Relaxed structures: Gd12AsO17

A second As atom was put on O sites at different distances from the first, in As-doped Gd2O3. All runs used one cell of 30 atoms, in which the atoms and the lattice relaxed.

Gd12AsO17 (P31m), spin-polarized, relaxed in PBEsol:
{"group": "P31m", "cell": {"a": 6.549, "c": 11.89}, "sites": [["As", "1a", 0, 0, 0.354], ["Gd", "1a", 0, 0, 0.1102], ["Gd", "1a", 0, 0, 0.6285], ["Gd", "2b", "1/3", "2/3", 0.1118], ["Gd", "2b", "1/3", "2/3", 0.6331], ["Gd", "3c", 0, 0.3299, 0.8744], ["Gd", "3c", 0, 0.4035, 0.3724], ["O", "1a", 0, 0, 0.8259], ["O", "2b", "1/3", "2/3", 0.3063], ["O", "2b", "1/3", "2/3", 0.8275], ["O", "3c", 0, 0.3241, 0.6838], ["O", "3c", 0, 0.3367, 0.1661], ["O", "3c", 0, 0.6241, 0.5158], ["O", "3c", 0, 0.6744, 0.9956]]}

Gd12AsO17 (P31m), spin-polarized, relaxed in r2SCAN:
{"group": "P31m", "cell": {"a": 6.592, "c": 12.06}, "sites": [["As", "1a", 0, 0, 0.352], ["Gd", "1a", 0, 0, 0.1082], ["Gd", "1a", 0, 0, 0.6303], ["Gd", "2b", "1/3", "2/3", 0.1126], ["Gd", "2b", "1/3", "2/3", 0.6333], ["Gd", "3c", 0, 0.3303, 0.8739], ["Gd", "3c", 0, 0.404, 0.3729], ["O", "1a", 0, 0, 0.826], ["O", "2b", "1/3", "2/3", 0.3071], ["O", "2b", "1/3", "2/3", 0.8271], ["O", "3c", 0, 0.3237, 0.6843], ["O", "3c", 0, 0.3368, 0.1655], ["O", "3c", 0, 0.6222, 0.516], ["O", "3c", 0, 0.6752, 0.9952]]}

Gd6AsO8 (Cm), close pair, spin-polarized, relaxed in PBEsol:
{"group": "Cm", "cell": {"a": 6.972, "b": 10.682, "c": 12.545, "beta": 98.68}, "sites": [["As", "2a", 0.1475, 0.5, 0.3353], ["As", "2a", 0.4089, 0.5, 0.4857], ["Gd", "2a", 0.119, 0.5, 0.6459], ["Gd", "2a", 0.1972, 0.5, 0.11], ["Gd", "2a", 0.3076, 0, 0.4405], ["Gd", "2a", 0.3642, 0, 0.8996], ["Gd", "4b", 0.1041, 0.176, 0.6473], ["Gd", "4b", 0.1625, 0.1636, 0.1175], ["Gd", "4b", 0.3389, 0.3309, 0.8824], ["Gd", "4b", 0.4341, 0.2838, 0.3527], ["O", "2a", 0.1346, 0.5, 0.824], ["O", "2a", 0.2809, 0, 0.6362], ["O", "2a", 0.354, 0, 0.0861], ["O", "2a", 0.449, 0.5, 0.0083], ["O", "4b", 0.0619, 0.3185, 0.9874], ["O", "4b", 0.1654, 0.1531, 0.8334], ["O", "4b", 0.2078, 0.1438, 0.306], ["O", "4b", 0.3074, 0.3327, 0.6995], ["O", "4b", 0.3669, 0.3199, 0.1685], ["O", "4b", 0.4694, 0.1741, 0.5193]]}

Gd6AsO8 (Cm), close pair, spin-polarized, relaxed in r2SCAN:
{"group": "Cm", "cell": {"a": 7.03, "b": 10.761, "c": 12.659, "beta": 98.75}, "sites": [["As", "2a", 0.1487, 0.5, 0.3354], ["As", "2a", 0.4088, 0.5, 0.4845], ["Gd", "2a", 0.1186, 0.5, 0.6461], ["Gd", "2a", 0.1969, 0.5, 0.1098], ["Gd", "2a", 0.3085, 0, 0.4403], ["Gd", "2a", 0.3641, 0, 0.8991], ["Gd", "4b", 0.1041, 0.1759, 0.6476], ["Gd", "4b", 0.1624, 0.1636, 0.1175], ["Gd", "4b", 0.3388, 0.3309, 0.8823], ["Gd", "4b", 0.4346, 0.2835, 0.3524], ["O", "2a", 0.1343, 0.5, 0.8238], ["O", "2a", 0.2815, 0, 0.6378], ["O", "2a", 0.3532, 0, 0.0855], ["O", "2a", 0.4477, 0.5, 0.0082], ["O", "4b", 0.0625, 0.3182, 0.9875], ["O", "4b", 0.1656, 0.153, 0.8335], ["O", "4b", 0.2078, 0.1443, 0.3063], ["O", "4b", 0.3073, 0.3325, 0.6997], ["O", "4b", 0.3674, 0.3192, 0.1683], ["O", "4b", 0.4684, 0.1738, 0.5198]]}

Gd6AsO8 (P3), middle pair, spin-polarized, relaxed in PBEsol:
{"group": "P3", "cell": {"a": 6.328, "c": 13.782}, "sites": [["As", "1b", "1/3", "2/3", 0.2989], ["As", "1c", "2/3", "1/3", 0.2989], ["Gd", "1a", 0, 0, 0.1848], ["Gd", "1a", 0, 0, 0.6554], ["Gd", "1b", "1/3", "2/3", 0.0804], ["Gd", "1b", "1/3", "2/3", 0.6517], ["Gd", "1c", "2/3", "1/3", 0.0805], ["Gd", "1c", "2/3", "1/3", 0.6517], ["Gd", "3d", 0, 0.3171, 0.4418], ["Gd", "3d", 0, 0.3312, 0.8771], ["O", "1a", 0, 0, 0.3687], ["O", "1a", 0, 0, 0.8141], ["O", "1b", "1/3", "2/3", 0.8106], ["O", "1c", "2/3", "1/3", 0.8106], ["O", "3d", 0, 0.3325, 0.6788], ["O", "3d", 0, 0.6619, 0.5219], ["O", "3d", 0.0001, 0.6313, 0.9619], ["O", "3d", 0.3082, 0, 0.1164]]}

Gd6AsO8 (started in P3), middle pair, spin-polarized, relaxed in r2SCAN:
{"group": "P31m", "cell": {"a": 6.379, "c": 13.931}, "sites": [["As", "2b", "1/3", "2/3", 0.2999], ["Gd", "1a", 0, 0, 0.183], ["Gd", "1a", 0, 0, 0.6562], ["Gd", "2b", "1/3", "2/3", 0.0806], ["Gd", "2b", "1/3", "2/3", 0.6524], ["Gd", "3c", 0, 0.3175, 0.4419], ["Gd", "3c", 0, 0.3312, 0.8776], ["O", "1a", 0, 0, 0.3709], ["O", "1a", 0, 0, 0.8144], ["O", "2b", "1/3", "2/3", 0.8106], ["O", "3c", 0, 0.3074, 0.1152], ["O", "3c", 0, 0.3323, 0.6777], ["O", "3c", 0, 0.6302, 0.9617], ["O", "3c", 0, 0.6614, 0.5221]]}

Gd6AsO8 (Cm), far pair, spin-polarized, relaxed in PBEsol:
{"group": "Cm", "cell": {"a": 6.158, "b": 13.074, "c": 12.01, "beta": 94.49}, "sites": [["As", "2a", 0.3404, 0, 0.6638], ["As", "2a", 0.4796, 0.5, 0.3826], ["Gd", "2a", 0.3509, 0, 0.906], ["Gd", "2a", 0.3803, 0.5, 0.6317], ["Gd", "2a", 0.4416, 0, 0.3474], ["Gd", "2a", 0.4942, 0.5, 0.1182], ["Gd", "4b", 0.3578, 0.3024, 0.3444], ["Gd", "4b", 0.3635, 0.3501, 0.8843], ["Gd", "4b", 0.4706, 0.1997, 0.6082], ["Gd", "4b", 0.477, 0.1634, 0.1037], ["O", "2a", 0.0171, 0, 0.805], ["O", "2a", 0.0339, 0.5, 0.5443], ["O", "2a", 0.2148, 0.5, 0.9828], ["O", "2a", 0.3813, 0, 0.1636], ["O", "4b", 0.0097, 0.3412, 0.2991], ["O", "4b", 0.0152, 0.3113, 0.9096], ["O", "4b", 0.154, 0.1083, 0.004], ["O", "4b", 0.1761, 0.2322, 0.4851], ["O", "4b", 0.3171, 0.3309, 0.6885], ["O", "4b", 0.3421, 0.3182, 0.1504]]}

Gd6AsO8 (Cm), far pair, spin-polarized, relaxed in r2SCAN:
{"group": "Cm", "cell": {"a": 6.202, "b": 13.197, "c": 12.117, "beta": 94.56}, "sites": [["As", "2a", 0.3479, 0, 0.6629], ["As", "2a", 0.4789, 0.5, 0.3812], ["Gd", "2a", 0.3476, 0, 0.905], ["Gd", "2a", 0.3851, 0.5, 0.6331], ["Gd", "2a", 0.4412, 0, 0.3471], ["Gd", "2a", 0.4935, 0.5, 0.1176], ["Gd", "4b", 0.3576, 0.3025, 0.3438], ["Gd", "4b", 0.3622, 0.3495, 0.8848], ["Gd", "4b", 0.4729, 0.2, 0.6077], ["Gd", "4b", 0.4762, 0.1625, 0.1035], ["O", "2a", 0.0105, 0, 0.8066], ["O", "2a", 0.037, 0.5, 0.545], ["O", "2a", 0.2086, 0.5, 0.9854], ["O", "2a", 0.3791, 0, 0.1648], ["O", "4b", 0.0092, 0.3411, 0.2995], ["O", "4b", 0.0145, 0.3107, 0.9094], ["O", "4b", 0.1535, 0.1078, 0.0037], ["O", "4b", 0.1784, 0.2326, 0.4851], ["O", "4b", 0.3198, 0.3305, 0.6884], ["O", "4b", 0.341, 0.3173, 0.1498]]}
